NbOBrI2 (C2/m)

The starting structure is a calculated one from the Open Quantum Materials Database.

We optimised the atoms and lattice with plane-wave r2SCAN+D3(BJ) in VASP, keeping the symmetry. We then ran the hybrid HSE06+D3(BJ) (VASP) on the result. For comparison we relaxed it with rev-vdW-DF2 (VASP).

Computing times, on virtual CPUs of a shared Intel Xeon server
Method | k-points | One run
r2SCAN+D3(BJ) (VASP) | 6×6×6 | not given
r2SCAN+D3(BJ) (GPAW) | 6×6×6 | 81 min on 8 CPUs
rev-vdW-DF2 (VASP) | 6×6×6 | not given
r2SCAN (VASP) | 6×6×6 | not given
mBEEF (VASP) | 6×6×6 | not given
HSE06+D3(BJ) (VASP) | 4×4×4 | not given
One run is the wall time to compute the 10-atom cell from scratch, at fixed geometry with those k-points, plus any analysis of its bands, orbitals and charges, which differs between methods.

Spin-orbit coupling is left out of the properties listed below, though the crystal holds I. The formation energy's elemental references include the Br2 molecule and the I2 molecule.

{"space_group": "C2/m (No. 12)", "abc_angstrom": [14.136, 3.849, 12.209], "angles": [90, 117.7, 90], "sites": [["O", "4i", 0.6142, 0, 0.1889], ["Br", "4i", 0.3172, 0, 0.282], ["Nb", "4i", 0.1225, 0, 0.1996], ["I", "4i", 0.8918, 0, 0.0476], ["I", "4i", 0.0986, 0, 0.4031]]}

Property | Method and value
Band gap (eV) | r2SCAN+D3(BJ) gives 0.87, HSE06+D3(BJ) gives 1.42, rev-vdW-DF2 gives 0.68
Formation energy (eV/atom) | r2SCAN+D3(BJ) gives −1.533, rev-vdW-DF2 gives −1.490
Volume per atom (Å³) | r2SCAN+D3(BJ) gives 29.41, rev-vdW-DF2 gives 29.15
Harmonic-mean electron mass (m_e) | r2SCAN+D3(BJ) gives 2.164, rev-vdW-DF2 gives 2.260

In r2SCAN+D3(BJ) the gap is nearly direct; the valence edge is mainly I p; the conduction edge is mainly Nb d.

At 0 K, the machine-learned potential MACE-MPA-0+D3(BJ) finds it unstable, with imaginary vibration at the zone centre (down to 69i cm⁻¹).